Na2Mn3RuO8 (P63mc)

The starting structure is that of Li2Fe3SbO8 (P63mc), with Fe replaced by Mn, Sb replaced by Ru, and Li replaced by Na.

VASP relaxed the atoms and the lattice in PBE+U, with PBE PAW potentials (O, Na_pv, Mn_pv, Ru_pv), a 520 eV cutoff, Gaussian smearing of 0.05 eV, U = 3.9 eV on Mn d and 4×4×2 k-points along the computed cell's own vectors. r2SCAN was run once at that geometry, with no U, from the same starting spins. The spins are collinear and spin–orbit coupling is left out, so no moment has an orbital part. An atom's moment is the part within a sphere round it, so the atoms' moments needn't add up to the cell's. In a test, such moments on V to Ni lay typically 0.2 to 0.4 μB from measured ordered moments. In a test, a search of spin orders like the one below ended with antiparallel spins for three in four known antiferromagnets, and with parallel ones for seven in eight ferromagnets.

Computing times, on virtual CPUs of a shared Intel Xeon server
Method | k-points | Work | Runs | Total CPU time
PBE+U (VASP) | 4×4×2 | 1 cell of 28 atoms, relaxed | 5 | 3.5 h
r2SCAN (VASP) | 4×4×2 | 1 cell of 28 atoms, fixed geometry | 1 | 47 min
A total includes any relaxation, mostly from another method's geometry, and further runs for band edges, spin states, other properties or references, whose cells and meshes can differ.

A machine-learned potential finds that the relaxed structure, once disturbed, distorts and gains about 39 meV per atom or more. In a metal, r2SCAN tends to overstate moments. The PBE+U formation energy is against the pure elements, each relaxed by the same method but with no U on Mn. It includes the fitted corrections of Wang et al. (2021) that the Materials Project uses: −0.687 eV for each O and −1.668 eV for each Mn. In a test on known compounds, such values lay typically 0.05 eV per atom from measured enthalpies, and over 0.18 in one case of ten. It doesn't show whether the crystal is stable against other compounds.

The crystal is hexagonal (P63mc). Its 28-atom cell in JSON:
{"lattice_angstrom": [[6.18, 0.0, 0.0], [-3.09, 5.352, 0.0], [0.0, 0.0, 10.0298]], "species": ["O", "O", "O", "O", "O", "O", "O", "O", "O", "O", "O", "O", "O", "O", "O", "O", "Na", "Na", "Na", "Na", "Mn", "Mn", "Mn", "Mn", "Mn", "Mn", "Ru", "Ru"], "fractional": [[0.8191, 0.6381, 0.0964], [0.5284, 0.4716, 0.8544], [0.6667, 0.3333, 0.6277], [0.0, 0.0, 0.7759], [0.0, 0.0, 0.2759], [0.3619, 0.1809, 0.0964], [0.9432, 0.4716, 0.8544], [0.5284, 0.0568, 0.8544], [0.1809, 0.8191, 0.5964], [0.8191, 0.1809, 0.0964], [0.4716, 0.9432, 0.3544], [0.0568, 0.5284, 0.3544], [0.3333, 0.6667, 0.1277], [0.6381, 0.8191, 0.5964], [0.4716, 0.5284, 0.3544], [0.1809, 0.3619, 0.5964], [0.6667, 0.3333, 0.4005], [0.0, 0.0, 0.4825], [0.0, 0.0, 0.9825], [0.3333, 0.6667, 0.9005], [0.8292, 0.6583, 0.7105], [0.3417, 0.1708, 0.7105], [0.8292, 0.1708, 0.7105], [0.1708, 0.8292, 0.2105], [0.6583, 0.8292, 0.2105], [0.1708, 0.3417, 0.2105], [0.6667, 0.3333, 0.9834], [0.3333, 0.6667, 0.4834]]}

Spin moments in μB, in the same order of atoms:
PBE+U: 0.12 0.09 −0.16 −0.09 −0.09 0.12 0.09 0.09 0.12 0.12 0.09 0.09 −0.16 0.12 0.09 0.12 0.01 0.00 0.00 0.01 4.05 4.05 4.05 4.05 4.05 4.05 1.88 1.88
r2SCAN: 0.14 0.14 −0.10 −0.04 −0.04 0.14 0.14 0.14 0.14 0.14 0.14 0.14 −0.10 0.14 0.14 0.14 0.01 0.00 0.00 0.01 3.85 3.85 3.85 3.85 3.85 3.85 2.15 2.15

Property | Method and value
Net spin moment of the 28-atom cell | PBE+U gives 30.00 μB, r2SCAN gives 30.02 μB
Formation energy | PBE+U gives −1.774 eV/atom
Volume | PBE+U gives 11.85 Å³ per atom

In PBE+U the state given has parallel spins, and no gap or one of under 0.1 eV. Its spins started with sizes of 5 μB on Mn and 2 μB on Ru. The crystal was first relaxed from a start with parallel spins, and two other patterns of signs were then tried at that geometry. The first state is the one given. The nearest other had antiparallel spins that don't cancel, with a net moment of 18.12 μB for this cell, and lay within 1 meV per atom of Mn or Ru of it, above or below. So small a difference leaves the true order open. The relaxation kept the symmetry of the atoms and their starting spins. Any distortions of under 0.02 Å were then averaged out.